Relaxed structures: HfNi2Ga

In HfNi2Ga, every Ga atom was replaced by Al or Sn. Each began in the structure of HfNi2Ga, and the atoms and the lattice relaxed within its symmetry.

HfNi2Ga (Fm-3m), relaxed in PBEsol (VASP):
{"group": "Fm-3m", "cell": {"a": 5.994}, "sites": [["Ga", "4a", 0, 0, 0], ["Hf", "4b", 0, 0, 0.5], ["Ni", "8c", 0.25, 0.25, 0.25]]}

HfNi2Ga (Fm-3m), relaxed in LDA (ABINIT):
{"group": "Fm-3m", "cell": {"a": 5.912}, "sites": [["Ga", "4a", 0, 0, 0], ["Hf", "4b", 0, 0, 0.5], ["Ni", "8c", 0.25, 0.25, 0.25]]}

HfNi2Ga (Fm-3m), relaxed in r2SCAN+rVV10 (VASP):
{"group": "Fm-3m", "cell": {"a": 5.998}, "sites": [["Ga", "4a", 0, 0, 0], ["Hf", "4b", 0, 0, 0.5], ["Ni", "8c", 0.25, 0.25, 0.25]]}

HfNi2Al (Fm-3m), relaxed in LDA (ABINIT):
{"group": "Fm-3m", "cell": {"a": 5.937}, "sites": [["Al", "4a", 0, 0, 0], ["Hf", "4b", 0, 0, 0.5], ["Ni", "8c", 0.25, 0.25, 0.25]]}

HfNi2Al (Fm-3m), relaxed in r2SCAN+rVV10 (VASP):
{"group": "Fm-3m", "cell": {"a": 6.02}, "sites": [["Al", "4a", 0, 0, 0], ["Hf", "4b", 0, 0, 0.5], ["Ni", "8c", 0.25, 0.25, 0.25]]}

HfNi2Sn (Fm-3m), relaxed in PBEsol (VASP):
{"group": "Fm-3m", "cell": {"a": 6.193}, "sites": [["Hf", "4b", 0, 0, 0.5], ["Ni", "8c", 0.25, 0.25, 0.25], ["Sn", "4a", 0, 0, 0]]}

HfNi2Sn (Fm-3m), relaxed in LDA (ABINIT):
{"group": "Fm-3m", "cell": {"a": 6.119}, "sites": [["Hf", "4b", 0, 0, 0.5], ["Ni", "8c", 0.25, 0.25, 0.25], ["Sn", "4a", 0, 0, 0]]}

HfNi2Al (Fm-3m), held on the lattice of HfNi2Ga, spin-polarized, relaxed in PBEsol (VASP):
{"group": "Fm-3m", "cell": {"a": 5.994}, "sites": [["Al", "4a", 0, 0, 0], ["Hf", "4b", 0, 0, 0.5], ["Ni", "8c", 0.25, 0.25, 0.25]]}

HfNi2Al (Fm-3m), held on the lattice of HfNi2Ga, spin-polarized, relaxed in LDA (ABINIT):
{"group": "Fm-3m", "cell": {"a": 5.913}, "sites": [["Al", "4a", 0, 0, 0], ["Hf", "4b", 0, 0, 0.5], ["Ni", "8c", 0.25, 0.25, 0.25]]}

HfNi2Al (Fm-3m), held on the lattice of HfNi2Ga, spin-polarized, relaxed in r2SCAN+rVV10 (VASP):
{"group": "Fm-3m", "cell": {"a": 5.998}, "sites": [["Al", "4a", 0, 0, 0], ["Hf", "4b", 0, 0, 0.5], ["Ni", "8c", 0.25, 0.25, 0.25]]}
